Relaxed structures: La3CoSn

In La3CoSn, every La atom was replaced by Ce, Sm or Gd. Each began in the structure of La3CoSn, and the atoms and the lattice relaxed within its symmetry.

La3CoSn (Pm-3m), relaxed in optB86b-vdW+U (VASP):
{"group": "Pm-3m", "cell": {"a": 5.257}, "sites": [["Co", "1b", 0.5, 0.5, 0.5], ["La", "3c", 0, 0.5, 0.5], ["Sn", "1a", 0, 0, 0]]}

La3CoSn (Pm-3m), relaxed in mBEEF (VASP):
{"group": "Pm-3m", "cell": {"a": 5.244}, "sites": [["Co", "1b", 0.5, 0.5, 0.5], ["La", "3c", 0, 0.5, 0.5], ["Sn", "1a", 0, 0, 0]]}

Ce3CoSn (Pm-3m), spin-polarized, relaxed in optB86b-vdW+U (VASP):
{"group": "Pm-3m", "cell": {"a": 5.088}, "sites": [["Ce", "3c", 0, 0.5, 0.5], ["Co", "1b", 0.5, 0.5, 0.5], ["Sn", "1a", 0, 0, 0]]}

Ce3CoSn (Pm-3m), spin-polarized, relaxed in r2SCAN (our DFT code) (doubtful):
{"group": "Pm-3m", "cell": {"a": 5.141}, "sites": [["Ce", "3c", 0, 0.5, 0.5], ["Co", "1b", 0.5, 0.5, 0.5], ["Sn", "1a", 0, 0, 0]]}

Ce3CoSn (Pm-3m), spin-polarized, relaxed in mBEEF (VASP) (doubtful):
{"group": "Pm-3m", "cell": {"a": 5.105}, "sites": [["Ce", "3c", 0, 0.5, 0.5], ["Co", "1b", 0.5, 0.5, 0.5], ["Sn", "1a", 0, 0, 0]]}

Sm3CoSn (Pm-3m), spin-polarized, unstable to distortion according to a learned potential, relaxed in r2SCAN (our DFT code) (doubtful):
{"group": "Pm-3m", "cell": {"a": 5.234}, "sites": [["Co", "1b", 0.5, 0.5, 0.5], ["Sm", "3c", 0, 0.5, 0.5], ["Sn", "1a", 0, 0, 0]]}

Gd3CoSn (Pm-3m), spin-polarized, unstable to distortion according to a learned potential, relaxed in optB86b-vdW+U (VASP):
{"group": "Pm-3m", "cell": {"a": 5.119}, "sites": [["Co", "1b", 0.5, 0.5, 0.5], ["Gd", "3c", 0, 0.5, 0.5], ["Sn", "1a", 0, 0, 0]]}

Gd3CoSn (Pm-3m), spin-polarized, unstable to distortion according to a learned potential, relaxed in r2SCAN (our DFT code):
{"group": "Pm-3m", "cell": {"a": 5.132}, "sites": [["Co", "1b", 0.5, 0.5, 0.5], ["Gd", "3c", 0, 0.5, 0.5], ["Sn", "1a", 0, 0, 0]]}

Gd3CoSn (Pm-3m), spin-polarized, unstable to distortion according to a learned potential, relaxed in mBEEF (VASP):
{"group": "Pm-3m", "cell": {"a": 5.103}, "sites": [["Co", "1b", 0.5, 0.5, 0.5], ["Gd", "3c", 0, 0.5, 0.5], ["Sn", "1a", 0, 0, 0]]}

Sm3CoSn (Pm-3m), held on the lattice of La3CoSn, spin-polarized, relaxed in PBEsol (our DFT code) (doubtful):
{"group": "Pm-3m", "cell": {"a": 5.209}, "sites": [["Co", "1b", 0.5, 0.5, 0.5], ["Sm", "3c", 0, 0.5, 0.5], ["Sn", "1a", 0, 0, 0]]}

Sm3CoSn (Pm-3m), held on the lattice of La3CoSn, spin-polarized, relaxed in optB86b-vdW+U (VASP):
{"group": "Pm-3m", "cell": {"a": 5.257}, "sites": [["Co", "1b", 0.5, 0.5, 0.5], ["Sm", "3c", 0, 0.5, 0.5], ["Sn", "1a", 0, 0, 0]]}

Sm3CoSn (Pm-3m), held on the lattice of La3CoSn, spin-polarized, relaxed in r2SCAN (our DFT code) (doubtful):
{"group": "Pm-3m", "cell": {"a": 5.284}, "sites": [["Co", "1b", 0.5, 0.5, 0.5], ["Sm", "3c", 0, 0.5, 0.5], ["Sn", "1a", 0, 0, 0]]}

Sm3CoSn (Pm-3m), held on the lattice of La3CoSn, spin-polarized, relaxed in mBEEF (VASP) (doubtful):
{"group": "Pm-3m", "cell": {"a": 5.244}, "sites": [["Co", "1b", 0.5, 0.5, 0.5], ["Sm", "3c", 0, 0.5, 0.5], ["Sn", "1a", 0, 0, 0]]}
